Relaxed structures: Ca2TaO3

Hydrostatic pressure was applied to Ca2TaO3. The atoms and the lattice relaxed at each pressure.

Ca2TaO3 (Immm), unstable to distortion according to a learned potential, relaxed in r2SCAN (VASP):
{"group": "Immm", "cell": {"a": 3.122, "b": 4.608, "c": 10.262}, "sites": [["Ca", "4i", 0, 0, 0.3351], ["O", "2d", 0, 0.5, 0], ["O", "4j", 0, 0.5, 0.3391], ["Ta", "2a", 0, 0, 0]]}

Ca2TaO3 (Immm), unstable to distortion according to a learned potential, relaxed in PBEsol (VASP):
{"group": "Immm", "cell": {"a": 3.124, "b": 4.567, "c": 10.096}, "sites": [["Ca", "4i", 0, 0, 0.3344], ["O", "2d", 0, 0.5, 0], ["O", "4j", 0, 0.5, 0.3412], ["Ta", "2a", 0, 0, 0]]}

Ca2TaO3 (Immm), unstable to distortion according to a learned potential, relaxed in mBEEF (VASP):
{"group": "Immm", "cell": {"a": 3.129, "b": 4.63, "c": 10.319}, "sites": [["Ca", "4i", 0, 0, 0.3355], ["O", "2d", 0, 0.5, 0], ["O", "4j", 0, 0.5, 0.3398], ["Ta", "2a", 0, 0, 0]]}

Ca2TaO3 (Immm), at 4 GPa, relaxed in r2SCAN (VASP):
{"group": "Immm", "cell": {"a": 3.094, "b": 4.573, "c": 10.196}, "sites": [["Ca", "4i", 0, 0, 0.3348], ["O", "2d", 0, 0.5, 0], ["O", "4j", 0, 0.5, 0.3387], ["Ta", "2a", 0, 0, 0]]}

Ca2TaO3 (Immm), at 4 GPa, relaxed in PBEsol (VASP):
{"group": "Immm", "cell": {"a": 3.096, "b": 4.532, "c": 10.032}, "sites": [["Ca", "4i", 0, 0, 0.3341], ["O", "2d", 0, 0.5, 0], ["O", "4j", 0, 0.5, 0.3407], ["Ta", "2a", 0, 0, 0]]}

Ca2TaO3 (Immm), at 4 GPa, relaxed in mBEEF (VASP):
{"group": "Immm", "cell": {"a": 3.098, "b": 4.591, "c": 10.243}, "sites": [["Ca", "4i", 0, 0, 0.3351], ["O", "2d", 0, 0.5, 0], ["O", "4j", 0, 0.5, 0.3395], ["Ta", "2a", 0, 0, 0]]}

Ca2TaO3 (Immm), at 8 GPa, relaxed in r2SCAN (VASP):
{"group": "Immm", "cell": {"a": 3.069, "b": 4.541, "c": 10.136}, "sites": [["Ca", "4i", 0, 0, 0.3346], ["O", "2d", 0, 0.5, 0], ["O", "4j", 0, 0.5, 0.3385], ["Ta", "2a", 0, 0, 0]]}

Ca2TaO3 (Immm), at 8 GPa, relaxed in PBEsol (VASP):
{"group": "Immm", "cell": {"a": 3.071, "b": 4.502, "c": 9.974}, "sites": [["Ca", "4i", 0, 0, 0.3338], ["O", "2d", 0, 0.5, 0], ["O", "4j", 0, 0.5, 0.3402], ["Ta", "2a", 0, 0, 0]]}

Ca2TaO3 (Immm), at 8 GPa, relaxed in mBEEF (VASP):
{"group": "Immm", "cell": {"a": 3.068, "b": 4.556, "c": 10.183}, "sites": [["Ca", "4i", 0, 0, 0.3348], ["O", "2d", 0, 0.5, 0], ["O", "4j", 0, 0.5, 0.3392], ["Ta", "2a", 0, 0, 0]]}

Ca2TaO3 (Immm), at 12 GPa, relaxed in r2SCAN (VASP):
{"group": "Immm", "cell": {"a": 3.046, "b": 4.513, "c": 10.081}, "sites": [["Ca", "4i", 0, 0, 0.3343], ["O", "2d", 0, 0.5, 0], ["O", "4j", 0, 0.5, 0.3383], ["Ta", "2a", 0, 0, 0]]}

Ca2TaO3 (Immm), at 12 GPa, relaxed in PBEsol (VASP):
{"group": "Immm", "cell": {"a": 3.048, "b": 4.474, "c": 9.922}, "sites": [["Ca", "4i", 0, 0, 0.3336], ["O", "2d", 0, 0.5, 0], ["O", "4j", 0, 0.5, 0.3398], ["Ta", "2a", 0, 0, 0]]}

Ca2TaO3 (Immm), at 12 GPa, relaxed in mBEEF (VASP):
{"group": "Immm", "cell": {"a": 3.041, "b": 4.523, "c": 10.131}, "sites": [["Ca", "4i", 0, 0, 0.3346], ["O", "2d", 0, 0.5, 0], ["O", "4j", 0, 0.5, 0.339], ["Ta", "2a", 0, 0, 0]]}

Ca2TaO3 (Immm), at 16 GPa, relaxed in r2SCAN (VASP):
{"group": "Immm", "cell": {"a": 3.024, "b": 4.486, "c": 10.034}, "sites": [["Ca", "4i", 0, 0, 0.3342], ["O", "2d", 0, 0.5, 0], ["O", "4j", 0, 0.5, 0.3381], ["Ta", "2a", 0, 0, 0]]}

Ca2TaO3 (Immm), at 16 GPa, relaxed in PBEsol (VASP):
{"group": "Immm", "cell": {"a": 3.027, "b": 4.448, "c": 9.875}, "sites": [["Ca", "4i", 0, 0, 0.3335], ["O", "2d", 0, 0.5, 0], ["O", "4j", 0, 0.5, 0.3395], ["Ta", "2a", 0, 0, 0]]}

Ca2TaO3 (Immm), at 16 GPa, relaxed in mBEEF (VASP):
{"group": "Immm", "cell": {"a": 3.016, "b": 4.494, "c": 10.085}, "sites": [["Ca", "4i", 0, 0, 0.3345], ["O", "2d", 0, 0.5, 0], ["O", "4j", 0, 0.5, 0.3387], ["Ta", "2a", 0, 0, 0]]}
